Orthorhombic In2GaAl2P5 from first principles

In2GaAl2P5 was modelled from In2GaAl2Sb5 (Imm2; itself made from GaAl4Sb5 by substitution) by replacing Sb by P.

Structure relaxed by PBEsol in the program VASP. Relaxed separately: the machine-learned potential PET-OMat-S.

Computing times, on virtual CPUs of a shared server
Method | k-points | One run
PBEsol (VASP) | 6×6×6 | 4 min on 1 CPU
PET-OMat-S | n/a | under 1 s on 1 CPU
One run is the wall time to compute the 10-atom cell from scratch, at fixed geometry with those k-points, plus any analysis of its bands, orbitals and charges, which differs between methods.

The formation energy's elemental references include orthorhombic P.

The crystal is orthorhombic (Imm2). Its primitive cell in fractional coordinates:
a, b, c = 3.971, 5.634, 10.5 Å; α, β, γ = 74.44°, 100.9°, 90°
Al 0.7993 0.2012 0.5985
Al 0.2007 0.7998 0.4015
Ga 0 0.9987 0
In 0.3972 0.6031 0.7945
In 0.6028 0.3976 0.2055
P 0.5 0.7669 0
P 0.9 0.3251 0.8001
P 0.2934 0.9728 0.5868
P 0.7066 0.5596 0.4132
P 0.1 0.1252 0.1999

Al has 4 P at 2.37 to 2.39 Å; In has 4 P at 2.52 to 2.55 Å; Ga has 4 P at 2.36 to 2.38 Å.

At 0 K, PET-OMat-S finds no imaginary vibration in a supercell of 80 atoms.

Property | PBEsol | PET-OMat-S
Band gap (eV) | 1.41 | n/a
Formation energy (eV/atom) | −0.382 | −0.420
Volume per atom (Å³) | 22.19 | 22.89
Bulk modulus (GPa) | n/a | 71
Harmonic-mean hole mass (m_e) | 0.38 | n/a

In PBEsol the gap is direct; the valence edge is mainly P p.